Trigonal SrHfP2 from first principles

The starting structure is a calculated one from the Alexandria database (agm005124969).

Our DFT code relaxed the cell in r2SCAN, with our DFT code's soft PAW datasets, plane waves to 500 eV, Gaussian smearing of 0.1 eV. A copy was also relaxed with PBEsol (our DFT code) and the machine-learned potential PET-MAD-S 1.6.

Computing times, on virtual CPUs of a shared AMD EPYC server
Method | k-points | One run
r2SCAN (our DFT code) | 10×10×10 | 77 s on 1 CPU
r2SCAN (GPAW) | 10×10×10 | not given
PBEsol (our DFT code) | 10×10×10 | 40 s on 1 CPU
SCAN+rVV10 (VASP) | 10×10×10 | not given
r2SCAN+SOC (our DFT code) | 10×10×10 | 2.2 min on 1 CPU
HSE06 (our DFT code) | 10×10×10 | 97 s on 8 CPUs
PET-MAD-S 1.6 | n/a | under 1 s on 1 CPU
One run is the wall time to compute the 4-atom cell from scratch, at fixed geometry with those k-points, plus any analysis of its bands, orbitals and charges, which differs between methods.

The formation energy's elemental references include orthorhombic P. The Fermi velocity is from interpolated bands, which at times puts it 10 to 20% too low. The density of states is a broadened average over interpolated bands, and can be 20% or more from the value at the Fermi level itself.

Property | Method and value
Formation energy (eV/atom) | r2SCAN gives −1.326, PBEsol gives −1.164, PET-MAD-S 1.6 gives −1.346
Volume per atom (Å³) | r2SCAN gives 22.98, PBEsol gives 22.13, PET-MAD-S 1.6 gives 22.89
Bulk modulus (GPa) | PBEsol gives 81, PET-MAD-S 1.6 gives 80
Density of states at E_F (states/eV per atom) | r2SCAN gives 0.12, PBEsol gives 0.19
Shear modulus (GPa) | PBEsol gives 46, PET-MAD-S 1.6 gives 50
Debye temperature from elasticity (K) | PBEsol gives 323, PET-MAD-S 1.6 gives 338
Highest phonon at Γ (cm⁻¹) | PBEsol gives 329, PET-MAD-S 1.6 gives 342
Mean Fermi velocity (10⁵ m/s) | PBEsol gives 5.2

It has no band gap in r2SCAN, and the states at the Fermi level are mainly P p and Hf d. It has none in HSE06 either.

At 0 K, PBEsol finds no imaginary vibration at the zone centre.

The crystal is trigonal (R3m). Its primitive cell in fractional coordinates:
a, b, c = 3.879, 3.879, 7.402 Å; α, β, γ = 105.19°, 105.19°, 60°
P 0.4281 0.4281 0.2842
P 0.2322 0.2322 0.6965
Sr 0.9999 0.9999 0.9998
Hf 0.829 0.829 0.4871